Computed properties of PdRhAl4 (P4/nmm)

This crystal was built from PdAl2 (Fm-3m) by making a 2 + 2 superlattice of Pd and Rh (001) planes.

Method
VASP relaxed the cell in r2SCAN, with PBE PAW potentials (Al, Rh_pv, Pd), a 450 eV cutoff, Gaussian smearing of 0.1 eV. That geometry also served for the hybrid HSE06 (VASP). A copy was also relaxed with PBEsol (GPAW) and the machine-learned potential MACE-MPA-0.

Computing times, on virtual CPUs of a shared Intel Xeon server
Method | k-points | One run
r2SCAN (VASP) | 8×8×3 | not given
r2SCAN (GPAW) | 8×8×3 | 1.8 min on 8 CPUs
PBEsol (GPAW) | 8×8×3 | 2 min on 2 CPUs
TASK (VASP) | 8×8×3 | not given
HSE06 (VASP) | 8×8×4 | not given
MACE-MPA-0 | n/a | under 1 s on 1 CPU
One run is the wall time to compute the 12-atom cell from scratch, at fixed geometry with those k-points, plus any analysis of its bands, orbitals and charges, which differs between methods. HSE06 (VASP) takes its exact exchange from every second k-point along each axis.

HSE06 tends to make a metal's bands too wide and its moments too large, so a GGA is often nearer to measurement. The density of states is a broadened average over interpolated bands, and can be 20% or more from the value at the Fermi level itself.

Properties
Method | Formation energy (eV/atom) | Volume per atom (Å³) | Bulk modulus (GPa) | Density of states within 0.4 eV of E_F (states/eV per atom)
r2SCAN | −0.683 | 16.80 | n/a | 0.40
HSE06 | n/a | n/a | n/a | 0.35
PBEsol | −0.624 | 16.78 | n/a | 0.42
MACE-MPA-0 | −0.644 | 17.09 | 110 | n/a

It has no band gap in r2SCAN. It has none in HSE06 either.

Stability
At 0 K, MACE-MPA-0 finds no imaginary vibration in a supercell of 48 atoms.

Structure
The crystal is tetragonal (P4/nmm). Its primitive cell in fractional coordinates:
a, b, c = 4.143, 4.143, 11.744 Å; α, β, γ = 90°, 90°, 90°
Al 0.5 0 0.125
Al 0.5 0 0.625
Al 0 0.5 0.3708
Al 0 0.5 0.8792
Al 0 0.5 0.125
Al 0 0.5 0.625
Al 0.5 0 0.3708
Al 0.5 0 0.8792
Rh 0 0 0.0018
Rh 0.5 0.5 0.2482
Pd 0 0 0.4986
Pd 0.5 0.5 0.7514